Orthorhombic Sc2TiTe4 from first principles

Sc2TiTe4 was built from Sc2HfS4 (Cmmm) by replacing S by Te, then replacing Hf by Ti.

We optimised the atoms and lattice with plane-wave r2SCAN, keeping the symmetry. For comparison we relaxed it with the hybrid HSE06 and PBEsol.

Computing times, on virtual CPUs of a shared Intel Xeon server
Method | k-points | One run
r2SCAN | 6×6×9 | 2.5 min on 4 CPUs
PBEsol | 6×6×9 | 3.2 min on 1 CPU
HSE06 | 5×5×7 | 3.1 min on 12 CPUs
HSE12 | 5×5×7 | 3.9 min on 16 CPUs
PBEsol+DMFT (w2dynamics) | 8×6×6 | not given
One run is the wall time to compute the 7-atom cell from scratch, at fixed geometry with those k-points, plus any analysis of its bands, orbitals and charges, which differs between methods. DMFT's k-points and times are for primitive cells, which can have fewer atoms, and one run covers its bands and all the iterations of its loop.

r2SCAN tends to overstate a metal's moments. HSE06 tends to make a metal's bands too wide and its moments too large, so a GGA is often nearer to measurement. The density of states is a broadened average over interpolated bands, and can be 20% or more from the value at the Fermi level itself. Bulk Sc2TiTe4 was computed with parallel spins. At its relaxed geometry under PBEsol, the lower of two antiparallel starts ends within 15 meV per magnetic atom, so the true order is left open. That test may not hold for r2SCAN, which finds much larger moments.

data_Sc2TiTe4
_symmetry_space_group_name_H-M 'Cmmm'
_symmetry_Int_Tables_number 65
_cell_length_a 8.347
_cell_length_b 11.509
_cell_length_c 4.08
_cell_angle_alpha 90
_cell_angle_beta 90
_cell_angle_gamma 90
loop_
_atom_site_label
_atom_site_fract_x
_atom_site_fract_y
_atom_site_fract_z
Te1 0.2585 0 0
Te2 0 0.2465 0.5
Sc1 0.25 0.25 0
Ti1 0 0.5 0.5

Formation energy (eV/atom): r2SCAN gives −1.225, HSE06 gives −1.246, PBEsol gives −1.039
Spin moment per atom (μB): r2SCAN gives 0.21, HSE06 gives 0.23, PBEsol gives 0.14
Volume per atom (Å³): r2SCAN gives 28.00, HSE06 gives 27.78, PBEsol gives 26.39
Bulk modulus (GPa): PBEsol gives 52
Density of states at E_F (states/eV per atom): r2SCAN gives 0.45, HSE06 gives 0.25, PBEsol gives 0.64
Shear modulus (GPa): PBEsol gives 32

It has no band gap in r2SCAN, and the states at the Fermi level are mainly Ti d and Sc d. It has none in HSE06 or HSE12 either. Dynamical mean-field theory (PBEsol+DMFT in w2dynamics; U = 3.7 eV and J = 0.57 eV on Ti d; a static U of 2 eV on Te p) describes the paramagnet at 600 K. Such results depend on U and J, and some true Mott insulators stay metals. The paramagnet is a metal whose quasiparticles are damped, so its mass enhancement is rough. It has a mass enhancement of 2.1 and unscreened d moments of up to 1.1 μB.

At 0 K, r2SCAN finds no imaginary vibration at the zone centre.